Relaxed structures: In8P3As5

One point defect at a time was put into In8P3As5: As-on-P antisite (site 2 of 3); As vacancy (site 5 of 5). The perfect cell has 48 atoms. Its lattice was held, and the atoms relaxed.

In8P3As5 (R3m), relaxed in r2SCAN:
{"group": "R3m", "cell": {"a": 4.265, "c": 83.602}, "sites": [["As", "3a", 0, 0, 0.3753], ["As", "3a", 0, 0, 0.5006], ["As", "3a", 0, 0, 0.6237], ["As", "3a", 0, 0, 0.7512], ["As", "3a", 0, 0, 0.9995], ["In", "3a", 0, 0, 0.0311], ["In", "3a", 0, 0, 0.1564], ["In", "3a", 0, 0, 0.2795], ["In", "3a", 0, 0, 0.4069], ["In", "3a", 0, 0, 0.5322], ["In", "3a", 0, 0, 0.6553], ["In", "3a", 0, 0, 0.7828], ["In", "3a", 0, 0, 0.9059], ["P", "3a", 0, 0, 0.1257], ["P", "3a", 0, 0, 0.2488], ["P", "3a", 0, 0, 0.8752]]}

A neutral As-on-P antisite (site 2 of 3) in In8P3As5 (R3m), 48-atom cell, relaxed in r2SCAN:
48
Lattice="-6.3982 -3.694 0 6.3982 -3.694 0 2.1327 1.2313 27.8672" pbc="T T T"
As -2.133 -3.694 0.031
As 2.133 -3.694 0.034
As 0 0 0.034
In -0.001 -4.925 0.94
In -2.133 -1.233 0.94
In 2.134 -1.231 0.941
As -0.004 -4.923 3.576
As -2.133 -1.236 3.576
As 2.137 -1.229 3.576
In 2.126 -6.153 4.485
In 0.006 -2.459 4.485
In 4.265 -2.47 4.485
P 2.126 -6.153 7.043
P 0.007 -2.459 7.043
P 4.266 -2.471 7.043
In -2.133 -3.694 7.814
In 2.133 -3.694 7.862
In 0 0 7.862
As -2.133 -3.694 10.441
P 2.133 -3.694 10.429
P 0 0 10.429
In 0.048 -4.953 11.267
In 4.265 -4.87 11.267
In 2.085 -1.259 11.267
As 0.005 -4.928 13.904
As 4.265 -4.919 13.904
As 2.128 -1.234 13.904
In -4.264 -2.464 14.813
In -0.002 -2.464 14.812
In 4.265 -2.461 14.813
P -4.263 -2.464 17.371
P -0.002 -2.464 17.371
P 4.265 -2.46 17.371
In -2.133 -3.694 18.178
In 2.133 -3.694 18.171
In 0 0 18.171
As -2.133 -3.694 20.816
As 2.133 -3.694 20.811
As 0 0 20.811
In 0.001 -4.926 21.72
In 4.265 -4.924 21.72
In 2.132 -1.232 21.72
As 0 -4.926 24.356
As 4.265 -4.925 24.356
As 2.133 -1.231 24.356
In -4.265 -2.463 25.265
In 0 -2.463 25.262
In 4.265 -2.462 25.265

A neutral As-on-P antisite (site 2 of 3) in In8P3As5 (R3m), 48-atom cell, relaxed in PBEsol:
48
Lattice="-6.3729 -3.6794 0 6.3729 -3.6794 0 2.1243 1.2265 27.7502" pbc="T T T"
As -2.124 -3.679 0.03
As 2.124 -3.679 0.035
As 0 0 0.035
In -0.001 -4.905 0.946
In -2.124 -1.228 0.946
In 2.125 -1.226 0.946
As -0.005 -4.903 3.567
As -2.124 -1.232 3.567
As 2.129 -1.224 3.567
In 2.117 -6.128 4.48
In 4.249 -2.461 4.48
In 0.007 -2.449 4.48
P 2.117 -6.128 7.022
P 4.249 -2.461 7.022
P 0.007 -2.449 7.022
In -2.124 -3.679 7.785
In 2.124 -3.679 7.833
In 0 0 7.833
As -2.124 -3.679 10.401
P 2.124 -3.679 10.386
P 0 0 10.386
In 0.05 -4.935 11.217
In 4.249 -4.848 11.217
In 2.074 -1.255 11.217
As 0.005 -4.909 13.843
As 4.249 -4.9 13.843
As 2.119 -1.229 13.843
In -4.247 -2.454 14.749
In -0.002 -2.454 14.749
In 4.249 -2.451 14.749
P -4.246 -2.454 17.295
P -0.002 -2.454 17.295
P 4.249 -2.45 17.295
In -2.124 -3.679 18.089
In 2.124 -3.679 18.081
In 0 0 18.081
As -2.124 -3.679 20.72
As 2.124 -3.679 20.714
As 0 0 20.714
In 0.001 -4.907 21.622
In 4.248 -4.905 21.622
In 2.123 -1.227 21.622
As 0 -4.907 24.248
As 4.248 -4.905 24.248
As 2.125 -1.226 24.248
In -4.248 -2.453 25.16
In 0 -2.453 25.157
In 4.248 -2.453 25.16

A neutral As vacancy (site 5 of 5) in In8P3As5 (R3m), 48-atom cell, spin-polarized, relaxed in r2SCAN:
47
Lattice="-6.3982 -3.694 0 6.3982 -3.694 0 2.1327 1.2313 27.8672" pbc="T T T"
In 0.006 -4.93 0.842
In 4.264 -4.917 0.842
In 2.118 -1.24 0.84
As 0.002 -4.937 3.507
As 4.256 -4.918 3.507
As 2.143 -1.225 3.506
In -4.264 -2.462 4.45
In 0 -2.462 4.421
In 4.267 -2.462 4.45
P -4.264 -2.462 7.028
P 0 -2.462 7.009
P 4.267 -2.462 7.028
In -2.13 -3.692 7.851
In 2.131 -3.69 7.85
In 0.002 -0.003 7.85
P -2.131 -3.693 10.435
P 2.133 -3.691 10.434
P 0.003 -0.001 10.434
In 0.002 -4.925 11.259
In -2.132 -1.23 11.259
In 2.135 -1.23 11.27
As 0.002 -4.924 13.919
As -2.131 -1.23 13.919
As 2.137 -1.229 13.937
In 2.134 -6.148 14.86
In -0.002 -2.464 14.858
In 4.274 -2.466 14.86
P 2.136 -6.132 17.44
P -0.012 -2.47 17.438
P 4.288 -2.472 17.44
In -2.158 -3.708 18.262
In 2.137 -3.656 18.273
In 0.035 -0.015 18.273
As -2.158 -3.709 20.924
As 2.147 -3.634 20.94
As 0.059 -0.018 20.94
In 0.012 -4.915 21.792
In -2.118 -1.226 21.792
In 2.159 -1.216 22.065
As -0.023 -4.929 24.409
As -2.148 -1.249 24.409
In 0.216 -2.338 25.119
In 3.974 -2.331 25.062
In 2.101 0.913 25.062
As 0.02 -2.451 27.793
As 4.239 -2.453 27.752
As 2.128 1.204 27.752

A neutral As vacancy (site 5 of 5) in In8P3As5 (R3m), 48-atom cell, spin-polarized, relaxed in PBEsol:
47
Lattice="-6.3729 -3.6794 0 6.3729 -3.6794 0 2.1243 1.2265 27.7502" pbc="T T T"
In 0.011 -4.902 0.828
In 4.257 -4.898 0.828
In 2.116 -1.231 0.817
As 0.004 -4.918 3.485
As 4.24 -4.896 3.485
As 2.139 -1.218 3.478
In -4.245 -2.452 4.43
In 0.004 -2.451 4.396
In 4.251 -2.45 4.43
P -4.247 -2.452 6.998
P 0.001 -2.453 6.975
P 4.25 -2.452 6.998
In -2.121 -3.677 7.816
In 2.122 -3.675 7.816
In 0.002 -0.004 7.816
P -2.125 -3.68 10.39
P 2.123 -3.677 10.39
P 0.002 -0.002 10.39
In 0 -4.907 11.211
In 4.248 -4.906 11.211
In 2.125 -1.226 11.224
As -0.001 -4.906 13.863
As -2.125 -1.227 13.863
As 2.126 -1.226 13.884
In 2.123 -6.124 14.808
In -0.006 -2.456 14.806
In 4.255 -2.458 14.808
P 2.123 -6.107 17.377
P -0.02 -2.465 17.376
P 4.27 -2.467 17.377
In -2.159 -3.699 18.197
In 2.124 -3.64 18.207
In 0.034 -0.02 18.207
As -2.168 -3.704 20.852
As 2.134 -3.611 20.866
As 0.064 -0.026 20.866
In 0.007 -4.898 21.704
In -2.114 -1.224 21.704
In 2.142 -1.216 22.04
As -0.026 -4.899 24.316
As -2.132 -1.252 24.316
In 3.939 -2.317 24.934
In 2.087 0.89 24.934
In 0.269 -2.298 24.974
As 0.028 -2.437 27.646
As 4.231 -2.442 27.616
As 2.125 1.205 27.616
